Crystal record: Ti3CN2 (P21/m)

The starting structure is that of TiN (Fm-3m), with 1/3 of the N replaced by C in one ordered arrangement.

Method
VASP relaxed the cell in PBE, with PBE PAW potentials (C, N, Ti_sv), a 520 eV cutoff, Gaussian smearing of 0.1 eV. A copy was also relaxed with the machine-learned potential MACE-MPA-0.

Computing times, on virtual CPUs of a shared server
Method | k-points | One run
PBE (VASP) | 7×11×5 | 4.9 min on 2 CPUs
MACE-MPA-0 | n/a | under 1 s on 1 CPU
One run is the wall time to compute the 12-atom cell from scratch, at fixed geometry with those k-points, plus any analysis of its bands, orbitals and charges, which differs between methods.

The density of states is a broadened average over interpolated bands, and can be 20% or more from the value at the Fermi level itself. The formation energy's elemental references include diamond-cubic C.

Properties
Formation energy (eV/atom): PBE gives −1.483, MACE-MPA-0 gives −1.514
Volume per atom (Å³): PBE gives 9.78, MACE-MPA-0 gives 9.71
Bulk modulus (GPa): MACE-MPA-0 gives 276
Density of states within 0.4 eV of E_F (states/eV per atom): PBE gives 0.37

It has no band gap in PBE, and the states at the Fermi level are mainly Ti d.

Experiment
A sample of this composition has been made, with a cell that fits Fm-3m (Kickinger, 2018).

Stability
At 0 K, MACE-MPA-0 finds no imaginary vibration in a supercell of 48 atoms.

Structure
data_Ti3CN2
_symmetry_space_group_name_H-M 'P21/m'
_symmetry_Int_Tables_number 11
_cell_length_a 5.244
_cell_length_b 3.023
_cell_length_c 7.406
_cell_angle_alpha 90
_cell_angle_beta 90
_cell_angle_gamma 90
loop_
_atom_site_label
_atom_site_fract_x
_atom_site_fract_y
_atom_site_fract_z
C1 0.4163 0.75 0.1678
N1 0.9179 0.25 0.1694
N2 0.2483 0.25 0.4988
Ti1 0.2519 0.25 0.0007
Ti2 0.5825 0.25 0.3317
Ti3 0.087 0.75 0.332